TaMnP (Pnma)

The starting structure is Materials Project mp-21066.

Method
VASP relaxed the atoms and the lattice in PBE, with PBE PAW potentials (P, Mn_pv, Ta_pv), a 520 eV cutoff, Gaussian smearing of 0.1 eV and 7×5×2 k-points along the computed cell's own vectors. The spins are collinear and spin–orbit coupling is left out, so no moment has an orbital part. An atom's moment is the part within a sphere round it, so the atoms' moments needn't add up to the cell's. In a test, a search of spin orders like the one below ended with antiparallel spins for three in four known antiferromagnets, and with parallel ones for seven in eight ferromagnets.

Computing times, on virtual CPUs of a shared Intel Xeon server
Method | k-points | Work | Runs | Total CPU time
PBE (VASP) | 7×5×2 | 1 cell of 24 atoms, relaxed | 9 | 5.4 h
A total includes any relaxation, mostly from another method's geometry, and further runs for band edges, spin states, other properties or references, whose cells and meshes can differ.

The PBE formation energy is against the pure elements, each relaxed by the same method, and has no fitted corrections. In a test on known compounds, such values lay typically 0.05 eV per atom from measured enthalpies, and over 0.18 in one case of ten. It doesn't show whether the crystal is stable against other compounds.

Results
Net spin moment of the 24-atom cell: PBE gives 0.00 μB
Formation energy: PBE gives −0.775 eV/atom
Volume: PBE gives 12.98 Å³ per atom

In PBE the state given has antiparallel spins that cancel, and no gap or one of under 0.1 eV. Its spins started with sizes of 4 μB on Mn. The cell was doubled to hold this order. The crystal was first relaxed from a start with parallel spins, and two other patterns of signs were then tried at that geometry. The lower lay 2 meV per atom of Mn below the first state, so it was relaxed in its turn and is the one given. The first had parallel spins, with a net moment of 1.08 μB for this cell. So small a difference leaves the true order open. The relaxation kept the symmetry of the atoms and their starting spins. Any distortions of under 0.02 Å were then averaged out.

Structure
The crystal is orthorhombic (Pnma). Its 24-atom cell in POSCAR format:
TaMnP
1.0
0 -3.6604 0
-6.0725 0 0
0 0 -14.0113
P Mn Ta
8 8 8
Direct
0.25 0.2808 0.5612
0.75 0.7192 0.9388
0.25 0.7808 0.6888
0.75 0.2192 0.8112
0.25 0.2808 0.0612
0.75 0.7192 0.4388
0.25 0.7808 0.1888
0.75 0.2192 0.3112
0.75 0.8487 0.78
0.25 0.1513 0.72
0.75 0.3487 0.97
0.25 0.6513 0.53
0.75 0.8487 0.28
0.25 0.1513 0.22
0.75 0.3487 0.47
0.25 0.6513 0.03
0.25 0.5222 0.8388
0.75 0.4778 0.6612
0.25 0.0222 0.9112
0.75 0.9778 0.5888
0.25 0.5222 0.3388
0.75 0.4778 0.1612
0.25 0.0222 0.4112
0.75 0.9778 0.0888

Spin moments in μB, in the same order of atoms:
PBE: 0.00 −0.01 0.00 −0.01 0.00 0.01 0.00 0.01 0.37 0.42 0.37 −0.42 −0.37 −0.42 −0.37 0.42 −0.01 0.04 −0.01 −0.04 0.01 −0.04 0.01 0.04

Experiment
The measured lattice constant b is 3.5569 Å at 293 K (Kotegawa et al., 2024), while PBE gives 3.660 Å. The measured lattice constant a is 6.1323 Å at 293 K (Kotegawa et al., 2024), while PBE gives 6.072 Å. The measured lattice constant c is 7.1669 Å at 293 K (Kotegawa et al., 2024), while PBE gives 7.006 Å.